Relaxed structures: La2PdZnAs2O2

In La2PdZnAs2O2, one As atom in 8 was replaced by S, Se or Sn. All runs used one cell of 32 atoms, in which the atoms and the lattice relaxed.

La2PdZnAs2O2 (P-4m2), relaxed in r2SCAN:
{"group": "P-4m2", "cell": {"a": 4.092, "c": 8.983}, "sites": [["As", "2g", 0, 0.5, 0.8319], ["La", "2g", 0, 0.5, 0.3645], ["O", "1c", 0.5, 0.5, 0.5], ["O", "1d", 0, 0, 0.5], ["Pd", "1a", 0, 0, 0], ["Zn", "1b", 0.5, 0.5, 0]]}

La2PdZnAs2O2 (P-4m2), relaxed in r2SCAN+rVV10+SOC:
{"group": "P-4m2", "cell": {"a": 4.079, "c": 8.895}, "sites": [["As", "2g", 0, 0.5, 0.8305], ["La", "2g", 0, 0.5, 0.3633], ["O", "1c", 0.5, 0.5, 0.5], ["O", "1d", 0, 0, 0.5], ["Pd", "1a", 0, 0, 0], ["Zn", "1b", 0.5, 0.5, 0]]}

La2PdZnAs2O2 (P-4m2), relaxed in HSE06:
{"group": "P-4m2", "cell": {"a": 4.079, "c": 9.032}, "sites": [["As", "2g", 0, 0.5, 0.8311], ["La", "2g", 0, 0.5, 0.3662], ["O", "1c", 0.5, 0.5, 0.5], ["O", "1d", 0, 0, 0.5], ["Pd", "1a", 0, 0, 0], ["Zn", "1b", 0.5, 0.5, 0]]}

S substituting for As in La2PdZnAs2O2 (P-4m2), 1 in 8, relaxed in r2SCAN:
32
Lattice="0 8.285 0 -8.1487 0 0 4.0744 4.1425 8.9182" pbc="T T T"
Pd -4.074 0.266 0.252
Pd -4.074 3.876 0.252
As -6.17 4.196 1.489
As -1.978 4.196 1.489
As -6.17 8.231 1.489
As -1.978 8.231 1.489
La 0 2.071 3.218
La 0 6.214 3.217
La -4.074 2.071 3.26
La -4.074 6.214 3.269
O 0 4.139 4.415
O 0 8.289 4.415
O -4.074 4.141 4.467
O -2.038 6.214 4.469
O 2.038 6.214 4.469
O -4.074 8.287 4.467
O -2.034 10.356 4.467
O 2.034 10.356 4.467
La -2.005 4.144 5.663
La 2.005 4.144 5.663
La -2.005 8.283 5.663
La 2.005 8.283 5.663
S 0 10.356 7.235
As 0 6.214 7.324
As -4.074 6.214 7.428
As -4.074 10.356 7.555
Pd -4.074 4.168 8.83
Pd -4.074 8.259 8.83
Zn -1.976 6.214 8.908
Zn 1.976 6.214 8.908
Zn -1.788 10.356 8.898
Zn 1.788 10.356 8.898

S substituting for As in La2PdZnAs2O2 (P-4m2), 1 in 8, relaxed in PBEsol:
32
Lattice="0 8.1936 0 -8.0724 0 0 4.0362 4.0968 8.7228" pbc="T T T"
Zn -5.979 2.048 0.007
Zn -2.094 2.048 0.007
Pd -4.036 0.135 0.131
Pd -4.036 3.962 0.131
As -6.088 4.131 1.491
As -1.985 4.131 1.491
As -6.088 8.16 1.491
As -1.985 8.16 1.491
La 0 2.048 3.129
La 0 6.145 3.139
La -4.036 2.048 3.162
La -4.036 6.145 3.183
O 0 4.093 4.321
O 0 8.198 4.321
O -4.036 4.092 4.373
O -2.019 6.145 4.379
O 2.019 6.145 4.379
O -4.036 8.198 4.373
O -2.016 10.242 4.37
O 2.016 10.242 4.37
La -1.99 4.093 5.565
La 1.99 4.093 5.565
La -1.99 8.197 5.565
La 1.99 8.197 5.565
As 0 6.145 7.148
S 0 10.242 7.062
As -4.036 6.145 7.258
As -4.036 10.242 7.344
Pd -4.036 4.115 8.676
Pd -4.036 8.176 8.676
Zn -1.816 10.242 8.703
Zn 1.816 10.242 8.703

S substituting for As in La2PdZnAs2O2 (P-4m2), 1 in 8, relaxed in r2SCAN+rVV10+SOC:
32
Lattice="0 8.2513 0 -8.1185 0 0 4.0592 4.1256 8.8294" pbc="T T T"
Pd -4.059 0.223 0.21
Pd -4.059 3.902 0.21
As -6.14 4.172 1.488
As -1.979 4.172 1.488
As -6.14 8.205 1.488
As -1.979 8.205 1.488
La -4.059 2.063 3.212
La 0 2.063 3.175
La -4.059 6.188 3.227
La 0 6.188 3.178
O -4.059 4.123 4.424
O 0 4.121 4.372
O -2.032 6.188 4.428
O 2.032 6.188 4.428
O -4.059 8.254 4.424
O 0 8.256 4.372
O -2.027 10.314 4.423
O 2.027 10.314 4.423
La -1.998 4.125 5.621
La 1.998 4.125 5.621
La -1.998 8.252 5.621
La 1.998 8.252 5.621
As 0 6.188 7.24
S 0 10.314 7.158
As -4.059 6.188 7.359
As -4.059 10.314 7.453
Pd -4.059 4.142 8.753
Zn -1.959 6.188 8.826
Zn 1.959 6.188 8.826
Pd -4.059 8.235 8.753
Zn -1.802 10.314 8.81
Zn 1.802 10.314 8.81

S substituting for As in La2PdZnAs2O2 (P-4m2), 1 in 8, relaxed in HSE06:
32
Lattice="0 8.2879 0 -8.1295 0 0 4.0648 4.1439 8.9483" pbc="T T T"
Pd -4.065 0.293 0.284
Pd -4.065 3.851 0.284
As -6.174 4.209 1.495
As -1.956 4.209 1.495
As -6.174 8.223 1.495
As -1.956 8.223 1.495
La 0 6.216 3.217
La -4.065 2.072 3.299
La 0 2.072 3.253
La -4.065 6.216 3.293
O 0 4.142 4.421
O 0 8.289 4.421
O -4.065 4.14 4.48
O -2.03 6.216 4.474
O 2.03 6.216 4.474
O -4.065 8.292 4.48
O -2.036 10.36 4.497
O 2.036 10.36 4.497
La -1.989 4.164 5.665
La 1.989 4.164 5.665
La -1.989 8.268 5.665
La 1.989 8.268 5.665
S 0 10.36 7.199
As 0 6.216 7.329
As -4.065 6.216 7.376
As -4.065 10.36 7.744
Pd -4.065 4.215 8.843
Pd -4.065 8.217 8.843
Zn -1.984 6.216 8.92
Zn 1.984 6.216 8.92
Zn -1.666 10.36 8.941
Zn 1.666 10.36 8.941

Se substituting for As in La2PdZnAs2O2 (P-4m2), 1 in 8, relaxed in r2SCAN:
32
Lattice="0 8.28 0 -8.1679 0 0 4.084 4.14 8.9662" pbc="T T T"
Zn -6.039 6.21 0.04
Zn -2.129 6.21 0.04
Pd -4.084 0.275 0.269
Pd -4.084 3.865 0.269
As -6.192 4.167 1.506
As -1.976 4.167 1.506
As -6.192 8.253 1.506
As -1.976 8.253 1.506
La 0 2.07 3.248
La 0 6.21 3.242
La -4.084 2.07 3.267
La -4.084 6.21 3.267
O 0 4.142 4.448
O 0 8.278 4.448
O -4.084 4.145 4.471
O -6.12 6.21 4.475
O -2.048 6.21 4.475
O -4.084 8.275 4.471
O -2.043 10.35 4.486
O 2.043 10.35 4.486
La -2.022 4.146 5.675
La 2.022 4.146 5.675
La -2.022 8.274 5.675
La 2.022 8.274 5.675
Se 0 10.35 7.335
As 0 6.21 7.38
As -4.084 6.21 7.474
As -4.084 10.35 7.518
Pd -4.084 4.145 8.871
Zn -1.984 6.21 8.943
Zn 1.984 6.21 8.943
Pd -4.084 8.275 8.871

Se substituting for As in La2PdZnAs2O2 (P-4m2), 1 in 8, relaxed in PBEsol:
32
Lattice="0 8.145 0 -8.069 0 0 4.0345 4.0725 8.8353" pbc="T T T"
Zn -6.033 6.109 0.049
Zn -2.036 6.109 0.049
Pd -4.034 0.087 0.103
Pd -4.034 3.986 0.103
As -6.079 4.072 1.522
As -1.99 4.072 1.522
As -6.079 8.145 1.522
As -1.99 8.145 1.522
La -4.034 2.036 3.195
La 0 2.036 3.19
La -4.034 6.109 3.201
La 0 6.109 3.201
O -4.034 4.073 4.405
O 0 4.073 4.402
O -6.046 6.109 4.417
O -2.023 6.109 4.417
O -4.034 8.145 4.405
O 0 8.145 4.402
O -2.019 10.181 4.422
O 2.019 10.181 4.422
La -2.012 4.076 5.62
La 2.012 4.076 5.62
La -2.012 8.142 5.62
La 2.012 8.142 5.62
Se 0 10.181 7.227
As -4.034 6.109 7.325
As 0 6.109 7.279
As -4.034 10.181 7.344
Pd -4.034 4.077 8.797
Zn -1.971 6.109 8.822
Zn 1.971 6.109 8.822
Pd -4.034 8.14 8.797

Se substituting for As in La2PdZnAs2O2 (P-4m2), 1 in 8, relaxed in r2SCAN+rVV10+SOC:
32
Lattice="0 8.2466 0 -8.1397 0 0 4.0698 4.1233 8.8697" pbc="T T T"
Zn -6.027 6.185 0.04
Zn -2.113 6.185 0.04
Pd -4.07 0.226 0.222
Pd -4.07 3.898 0.222
As -6.161 4.144 1.503
As -1.979 4.144 1.503
As -6.161 8.226 1.503
As -1.979 8.226 1.503
La -4.07 2.062 3.218
La 0 2.062 3.203
La -4.07 6.185 3.221
La 0 6.185 3.198
O -4.07 4.127 4.424
O 0 4.125 4.401
O -6.098 6.185 4.429
O -2.042 6.185 4.429
O -4.07 8.243 4.424
O 0 8.245 4.401
O -2.036 10.308 4.44
O 2.036 10.308 4.44
La -2.017 4.13 5.629
La 2.017 4.13 5.629
La -2.017 8.24 5.629
La 2.017 8.24 5.629
Se 0 10.308 7.244
As 0 6.185 7.287
As -4.07 6.185 7.398
As -4.07 10.308 7.42
Pd -4.07 4.121 8.789
Pd -4.07 8.249 8.789
Zn -1.966 6.185 8.854
Zn 1.966 6.185 8.854

Se substituting for As in La2PdZnAs2O2 (P-4m2), 1 in 8, relaxed in HSE06:
32
Lattice="0 8.2899 0 -8.1486 0 0 4.0743 4.1449 8.9733" pbc="T T T"
Zn -5.972 6.217 0.04
Zn -2.177 6.217 0.04
Pd -4.074 0.267 0.292
Pd -4.074 3.878 0.292
As -6.196 4.175 1.511
As -1.953 4.175 1.511
As -6.196 8.259 1.511
As -1.953 8.259 1.511
La 0 6.217 3.25
La -4.074 2.072 3.286
La 0 2.072 3.265
La -4.074 6.217 3.284
O 0 4.148 4.448
O 0 8.287 4.448
O -4.074 4.151 4.471
O -6.104 6.217 4.478
O -2.045 6.217 4.478
O -4.074 8.284 4.471
O -2.041 10.362 4.494
O 2.041 10.362 4.494
La -2.011 4.156 5.663
La 2.011 4.156 5.663
La -2.011 8.279 5.663
La 2.011 8.279 5.663
Se 0 10.362 7.302
As 0 6.217 7.384
As -4.074 6.217 7.5
As -4.074 10.362 7.551
Pd -4.074 4.15 8.845
Pd -4.074 8.285 8.845
Zn -1.963 6.217 8.959
Zn 1.963 6.217 8.959

Sn substituting for As in La2PdZnAs2O2 (P-4m2), 1 in 8, relaxed in r2SCAN:
32
Lattice="0 8.2064 0 -8.2801 0 0 4.1401 4.1032 9.0087" pbc="T T T"
Zn -6.58 6.155 0.124
Zn -1.7 6.155 0.124
Pd -4.14 0.303 0.152
Pd -4.14 3.8 0.152
As -6.227 4.115 1.515
As -2.053 4.115 1.515
As -6.227 8.195 1.515
As -2.053 8.195 1.515
La -4.14 6.155 3.197
La -4.14 2.052 3.302
La 0 2.052 3.281
La 0 6.155 3.285
O -2.056 2.052 4.5
O 2.056 2.052 4.5
O -4.14 4.116 4.455
O 0 4.091 4.515
O -6.201 6.155 4.457
O -2.079 6.155 4.457
O -4.14 8.193 4.455
O 0 8.219 4.515
La -2.102 4.135 5.673
La 2.102 4.135 5.673
La -2.102 8.175 5.673
La 2.102 8.175 5.673
As -4.14 6.155 7.355
As 0 6.155 7.374
As -4.14 10.258 7.357
Sn 0 10.258 7.994
Pd -4.14 4.184 8.96
Zn -2.157 6.155 8.957
Zn 2.157 6.155 8.957
Pd -4.14 8.125 8.96

Sn substituting for As in La2PdZnAs2O2 (P-4m2), 1 in 8, relaxed in PBEsol:
32
Lattice="0 8.1534 0 -8.2193 0 0 4.1097 4.0767 8.7911" pbc="T T T"
Pd -4.11 0.312 0.147
Pd -4.11 3.765 0.147
Zn -6.521 6.115 0.119
Zn -1.699 6.115 0.119
As -6.181 4.086 1.506
As -2.038 4.086 1.506
As -6.181 8.145 1.506
As -2.038 8.145 1.506
La -4.11 6.115 3.104
La -4.11 2.038 3.213
La 0 2.038 3.184
La 0 6.115 3.19
O -6.155 6.115 4.35
O -2.064 6.115 4.35
O -2.039 2.038 4.393
O 2.039 2.038 4.393
O -4.11 4.092 4.351
O 0 4.066 4.407
O -4.11 8.139 4.351
O 0 8.164 4.407
La -2.085 4.107 5.556
La 2.085 4.107 5.556
La -2.085 8.123 5.556
La 2.085 8.123 5.556
As -4.11 10.192 7.147
As -4.11 6.115 7.152
As 0 6.115 7.161
Sn 0 10.192 7.758
Pd -4.11 4.149 8.745
Zn -2.137 6.115 8.738
Zn 2.137 6.115 8.738
Pd -4.11 8.082 8.745

Sn substituting for As in La2PdZnAs2O2 (P-4m2), 1 in 8, relaxed in r2SCAN+rVV10+SOC:
32
Lattice="0 8.1798 0 -8.2532 0 0 4.1266 4.0899 8.9167" pbc="T T T"
Pd -4.127 0.297 0.142
Pd -4.127 3.793 0.142
Zn -6.541 6.135 0.114
Zn -1.712 6.135 0.114
As -6.205 4.102 1.511
As -2.049 4.102 1.511
As -6.205 8.167 1.511
As -2.049 8.167 1.511
La 0 2.045 3.235
La -4.127 6.135 3.159
La 0 6.135 3.244
La -4.127 2.045 3.261
O -4.127 4.102 4.414
O -6.182 6.135 4.414
O -2.071 6.135 4.414
O -4.127 8.167 4.414
O -2.048 2.045 4.454
O 2.048 2.045 4.454
O 0 4.077 4.47
O 0 8.193 4.47
La -2.093 4.119 5.63
La 2.093 4.119 5.63
La -2.093 8.151 5.63
La 2.093 8.151 5.63
As -4.127 6.135 7.275
As 0 6.135 7.287
As -4.127 10.225 7.274
Sn 0 10.225 7.873
Pd -4.127 4.164 8.872
Zn -2.149 6.135 8.868
Zn 2.149 6.135 8.868
Pd -4.127 8.105 8.872

Sn substituting for As in La2PdZnAs2O2 (P-4m2), 1 in 8, relaxed in HSE06:
32
Lattice="0 8.1952 0 -8.2659 0 0 4.133 4.0976 9.0547" pbc="T T T"
Pd -4.133 0.326 0.127
Pd -4.133 3.772 0.127
Zn -6.636 6.146 0.154
Zn -1.63 6.146 0.154
As -6.193 4.115 1.524
As -2.073 4.115 1.524
As -6.193 8.178 1.524
As -2.073 8.178 1.524
La -4.133 6.146 3.234
La -4.133 2.049 3.331
La 0 2.049 3.306
La 0 6.146 3.32
O -2.047 2.049 4.522
O 2.047 2.049 4.522
O -4.133 4.109 4.481
O 0 4.082 4.523
O -6.192 6.146 4.481
O -2.074 6.146 4.481
O -4.133 8.184 4.481
O 0 8.211 4.523
La -2.097 4.132 5.681
La 2.097 4.132 5.681
La -2.097 8.161 5.681
La 2.097 8.161 5.681
As -4.133 6.146 7.38
As 0 6.146 7.376
As -4.133 10.244 7.373
Sn 0 10.244 8.124
Pd -4.133 4.206 9.015
Zn -2.163 6.146 9.001
Zn 2.163 6.146 9.001
Pd -4.133 8.087 9.015
